Relaxed structures: PtAl2

The outermost plane of Al on both faces of a (110) film of PtAl2 was replaced by Ni, Ga or In. The film has 12 atoms in its cell. They relaxed, at the in-plane lattice that an earlier step gave it.

A (110) film of PtAl2, about 8 Å thick, relaxed in PBEsol (VASP):
12
Lattice="4.1663 0 0 0 5.892 0 0 0 19.2541" pbc="T T F"
Al 0 1.564 6.603
Pt 2.083 2.946 6.588
Al 0 4.328 6.603
Pt 0 0 8.552
Al 2.083 1.482 8.613
Al 2.083 4.41 8.613
Al 0 1.464 10.641
Al 0 4.428 10.641
Pt 2.083 2.946 10.702
Pt 0 0 12.666
Al 2.083 1.382 12.651
Al 2.083 4.51 12.651

A (110) film of PtAl2, about 8 Å thick, with Ni for the outermost Al, relaxed in PBEsol (VASP):
12
Lattice="4.1663 0 0 0 5.892 0 0 0 19.0718" pbc="T T F"
Pt 2.083 2.946 6.598
Ni 0 1.71 6.745
Ni 0 4.182 6.745
Pt 0 0 8.532
Al 2.083 1.475 8.49
Al 2.083 4.417 8.49
Pt 2.083 2.946 10.54
Al 0 1.471 10.582
Al 0 4.421 10.582
Ni 2.083 1.236 12.326
Ni 2.083 4.656 12.326
Pt 0 0 12.474

A (110) film of PtAl2, about 8 Å thick, with Ga for the outermost Al, relaxed in PBEsol (VASP):
12
Lattice="4.1663 0 0 0 5.892 0 0 0 19.0718" pbc="T T F"
Ga 0 1.552 6.48
Pt 2.083 2.946 6.498
Ga 0 4.34 6.48
Pt 0 0 8.495
Al 2.083 1.481 8.514
Al 2.083 4.411 8.514
Al 0 1.465 10.558
Pt 2.083 2.946 10.577
Al 0 4.427 10.558
Pt 0 0 12.574
Ga 2.083 1.394 12.592
Ga 2.083 4.498 12.592

A (110) film of PtAl2, about 8 Å thick, with In for the outermost Al, relaxed in PBEsol (VASP):
12
Lattice="4.1663 0 0 0 5.892 0 0 0 19.0718" pbc="T T F"
In 0 1.377 6.04
In 0 4.515 6.04
Pt 2.083 2.946 6.49
Al 2.083 1.458 8.459
Al 2.083 4.434 8.459
Pt 0 0 8.608
Pt 2.083 2.946 10.464
Al 0 1.488 10.613
Al 0 4.404 10.613
Pt 0 0 12.582
In 2.083 1.569 13.031
In 2.083 4.323 13.031
